Crystal record: TiFeS2 (P-3m1)

TiFeS2 was modelled from TiFeSe2 (P-3m1; itself made from TiS by substitution) by replacing Se by S.

Method
PBE: plane-wave DFT (GPAW), gave the structure
MACE-MPA-0: machine-learned potential, relaxed for itself

Computing times, on virtual CPUs of a shared server
Method | k-points | One run
PBE (GPAW) | 12×12×6 | 2.5 min on 2 CPUs
MACE-MPA-0 | n/a | under 1 s on 1 CPU
One run is the wall time to compute the 4-atom cell from scratch, at fixed geometry with those k-points, plus any analysis of its bands, orbitals and charges, which differs between methods.

The density of states is a broadened average over interpolated bands, and can be 20% or more from the value at the Fermi level itself. The formation energy's elemental references include the S8 molecule. The Fermi velocity is from interpolated bands, which at times puts it 10 to 20% too low. The spins were started parallel, and another order may lie lower.

Structure
The crystal is trigonal (P-3m1). Its primitive cell in fractional coordinates:
a, b, c = 3.351, 3.351, 5.972 Å; α, β, γ = 90°, 90°, 120°
Ti 0 0 0.5
Fe 0 0 0
S 0.3333 0.6667 0.2437
S 0.6667 0.3333 0.7563

Properties
Property | PBE | MACE-MPA-0
Formation energy (eV/atom) | −0.895 | −0.873
Spin moment per atom (μB) | 0.55 | n/a
Volume per atom (Å³) | 14.52 | 14.48
Bulk modulus (GPa) | n/a | 54
Density of states at E_F (states/eV per atom) | 0.76 | n/a
Mean Fermi velocity (10⁵ m/s) | 2.4 | n/a

It has no band gap in PBE, and the states at the Fermi level are mainly Fe d and Ti d.

Stability
At 0 K, MACE-MPA-0 finds it unstable, with imaginary vibration in a supercell of 16 atoms (down to 51i cm⁻¹).